Relaxed structures: Ta2W4Mo

In Ta2W4Mo, one W atom in 16 (next to 3 Mo, 4 Ta and 7 W) was replaced by Mn, Nb or Re. All runs used one cell of 28 atoms, in which the atoms and the lattice relaxed.

Ta2W4Mo (R-3m), relaxed in HSE06:
{"group": "R-3m", "cell": {"a": 4.488, "c": 19.603}, "sites": [["Mo", "3a", 0, 0, 0], ["Ta", "6c", 0, 0, 0.2867], ["W", "6c", 0, 0, 0.1409], ["W", "6c", 0, 0, 0.4317]]}

Mn substituting for W (next to 3 Mo, 4 Ta and 7 W) in Ta2W4Mo (R-3m), 1 in 16, relaxed in r2SCAN:
{"group": "R3m", "cell": {"a": 8.99, "c": 19.437}, "sites": [["Mn", "3a", 0, 0, 0.0689], ["Mo", "3a", 0, 0, 0.4999], ["Mo", "9b", 0.1669, 0.3338, 0.8331], ["Ta", "3a", 0, 0, 0.2127], ["Ta", "3a", 0, 0, 0.7861], ["Ta", "9b", 0.005, 0.5025, 0.7857], ["Ta", "9b", 0.1667, 0.3335, 0.5468], ["W", "3a", 0, 0, 0.3593], ["W", "3a", 0, 0, 0.6412], ["W", "3a", 0, 0, 0.9331], ["W", "9b", 0.0001, 0.5001, 0.0687], ["W", "9b", 0.0005, 0.5002, 0.9312], ["W", "9b", 0.0013, 0.5006, 0.6417], ["W", "9b", 0.1682, 0.3363, 0.6923]]}

Mn substituting for W (next to 3 Mo, 4 Ta and 7 W) in Ta2W4Mo (R-3m), 1 in 16, relaxed in PBEsol:
{"group": "R3m", "cell": {"a": 8.953, "c": 19.278}, "sites": [["Mn", "3a", 0, 0, 0.5691], ["Mo", "3a", 0, 0, 0.9999], ["Mo", "9b", 0.1669, 0.3339, 0.3331], ["Ta", "3a", 0, 0, 0.286], ["Ta", "3a", 0, 0, 0.7128], ["Ta", "9b", 0.0048, 0.5024, 0.2856], ["Ta", "9b", 0.1667, 0.3334, 0.047], ["W", "3a", 0, 0, 0.1415], ["W", "3a", 0, 0, 0.4327], ["W", "3a", 0, 0, 0.859], ["W", "9b", 0.0002, 0.5001, 0.569], ["W", "9b", 0.0005, 0.5002, 0.4309], ["W", "9b", 0.0012, 0.5006, 0.1419], ["W", "9b", 0.1681, 0.3362, 0.1921]]}

Mn substituting for W (next to 3 Mo, 4 Ta and 7 W) in Ta2W4Mo (R-3m), 1 in 16, relaxed in HSE06:
{"group": "R3m", "cell": {"a": 8.953, "c": 19.524}, "sites": [["Mn", "3a", 0, 0, 0.0689], ["Mo", "3a", 0, 0, 0.4999], ["Mo", "9b", 0.0001, 0.5, 0.4999], ["Ta", "3a", 0, 0, 0.2122], ["Ta", "3a", 0, 0, 0.7862], ["Ta", "9b", 0.0056, 0.5028, 0.7859], ["Ta", "9b", 0.1668, 0.3335, 0.5464], ["W", "3a", 0, 0, 0.3598], ["W", "3a", 0, 0, 0.6405], ["W", "3a", 0, 0, 0.9337], ["W", "9b", 0, 0.5, 0.0682], ["W", "9b", 0.0005, 0.5002, 0.9317], ["W", "9b", 0.001, 0.5005, 0.6412], ["W", "9b", 0.1684, 0.3369, 0.6929]]}

Nb substituting for W (next to 3 Mo, 4 Ta and 7 W) in Ta2W4Mo (R-3m), 1 in 16, relaxed in r2SCAN:
{"group": "R3m", "cell": {"a": 9.028, "c": 19.534}, "sites": [["Mo", "3a", 0, 0, 0.5], ["Mo", "9b", 0.0004, 0.5002, 0.5001], ["Nb", "3a", 0, 0, 0.0684], ["Ta", "3a", 0, 0, 0.2142], ["Ta", "3a", 0, 0, 0.7868], ["Ta", "9b", 0.0001, 0.5001, 0.2138], ["Ta", "9b", 0.1676, 0.3352, 0.1198], ["W", "3a", 0, 0, 0.3584], ["W", "3a", 0, 0, 0.6415], ["W", "3a", 0, 0, 0.9307], ["W", "9b", 0.0001, 0.5001, 0.9313], ["W", "9b", 0.0024, 0.5012, 0.3586], ["W", "9b", 0.1667, 0.3333, 0.402], ["W", "9b", 0.1668, 0.3336, 0.9744]]}

Nb substituting for W (next to 3 Mo, 4 Ta and 7 W) in Ta2W4Mo (R-3m), 1 in 16, relaxed in PBEsol:
{"group": "R3m", "cell": {"a": 8.987, "c": 19.4}, "sites": [["Mo", "3a", 0, 0, 0.4999], ["Mo", "9b", 0.0004, 0.5002, 0.5001], ["Nb", "3a", 0, 0, 0.0687], ["Ta", "3a", 0, 0, 0.2143], ["Ta", "3a", 0, 0, 0.7867], ["Ta", "9b", 0.0001, 0.5001, 0.2139], ["Ta", "9b", 0.1675, 0.335, 0.1197], ["W", "3a", 0, 0, 0.3583], ["W", "3a", 0, 0, 0.6416], ["W", "3a", 0, 0, 0.9306], ["W", "9b", 0.0001, 0.5, 0.931], ["W", "9b", 0.0021, 0.501, 0.3585], ["W", "9b", 0.1667, 0.3334, 0.4022], ["W", "9b", 0.1668, 0.3336, 0.9746]]}

Nb substituting for W (next to 3 Mo, 4 Ta and 7 W) in Ta2W4Mo (R-3m), 1 in 16, relaxed in HSE06:
{"group": "R3m", "cell": {"a": 8.992, "c": 19.588}, "sites": [["Mo", "3a", 0, 0, 0], ["Mo", "9b", 0.0003, 0.5002, 0], ["Nb", "3a", 0, 0, 0.5679], ["Ta", "3a", 0, 0, 0.2872], ["Ta", "3a", 0, 0, 0.7138], ["Ta", "9b", 0.0002, 0.5001, 0.7136], ["Ta", "9b", 0.1676, 0.3351, 0.6201], ["W", "3a", 0, 0, 0.1412], ["W", "3a", 0, 0, 0.431], ["W", "3a", 0, 0, 0.8588], ["W", "9b", 0, 0.5, 0.5683], ["W", "9b", 0.0002, 0.5001, 0.4316], ["W", "9b", 0.0024, 0.5012, 0.8589], ["W", "9b", 0.1668, 0.3336, 0.4741]]}

Re substituting for W (next to 3 Mo, 4 Ta and 7 W) in Ta2W4Mo (R-3m), 1 in 16, relaxed in r2SCAN:
{"group": "R3m", "cell": {"a": 9.012, "c": 19.493}, "sites": [["Mo", "3a", 0, 0, 0.5], ["Mo", "9b", 0.1667, 0.3334, 0.8333], ["Re", "3a", 0, 0, 0.0693], ["Ta", "3a", 0, 0, 0.2135], ["Ta", "3a", 0, 0, 0.7861], ["Ta", "9b", 0.0014, 0.5007, 0.7862], ["Ta", "9b", 0.1667, 0.3335, 0.5469], ["W", "3a", 0, 0, 0.359], ["W", "3a", 0, 0, 0.6412], ["W", "3a", 0, 0, 0.9317], ["W", "9b", 0.0002, 0.5001, 0.9313], ["W", "9b", 0.0003, 0.5001, 0.6414], ["W", "9b", 0.1667, 0.3334, 0.402], ["W", "9b", 0.167, 0.3341, 0.692]]}

Re substituting for W (next to 3 Mo, 4 Ta and 7 W) in Ta2W4Mo (R-3m), 1 in 16, relaxed in PBEsol:
{"group": "R3m", "cell": {"a": 8.976, "c": 19.329}, "sites": [["Mo", "3a", 0, 0, 0.5], ["Mo", "9b", 0.1667, 0.3334, 0.8333], ["Re", "3a", 0, 0, 0.0696], ["Ta", "3a", 0, 0, 0.2137], ["Ta", "3a", 0, 0, 0.7859], ["Ta", "9b", 0.0014, 0.5007, 0.7861], ["Ta", "9b", 0.1667, 0.3334, 0.547], ["W", "3a", 0, 0, 0.3588], ["W", "3a", 0, 0, 0.6414], ["W", "3a", 0, 0, 0.9312], ["W", "9b", 0.0001, 0.5001, 0.931], ["W", "9b", 0.0003, 0.5001, 0.6416], ["W", "9b", "1/6", 0.3333, 0.4023], ["W", "9b", 0.167, 0.3341, 0.6918]]}

Re substituting for W (next to 3 Mo, 4 Ta and 7 W) in Ta2W4Mo (R-3m), 1 in 16, relaxed in HSE06:
{"group": "R3m", "cell": {"a": 8.971, "c": 19.585}, "sites": [["Mo", "3a", 0, 0, 0.9999], ["Mo", "9b", 0.1667, 0.3334, 0.3333], ["Re", "3a", 0, 0, 0.5689], ["Ta", "3a", 0, 0, 0.2864], ["Ta", "3a", 0, 0, 0.7132], ["Ta", "9b", 0.0015, 0.5007, 0.2865], ["Ta", "9b", 0.1668, 0.3335, 0.0465], ["W", "3a", 0, 0, 0.1407], ["W", "3a", 0, 0, 0.4322], ["W", "3a", 0, 0, 0.8594], ["W", "9b", 0.0002, 0.5001, 0.4317], ["W", "9b", 0.0002, 0.5001, 0.141], ["W", "9b", 0.1667, 0.3334, 0.9016], ["W", "9b", 0.1671, 0.3343, 0.1925]]}
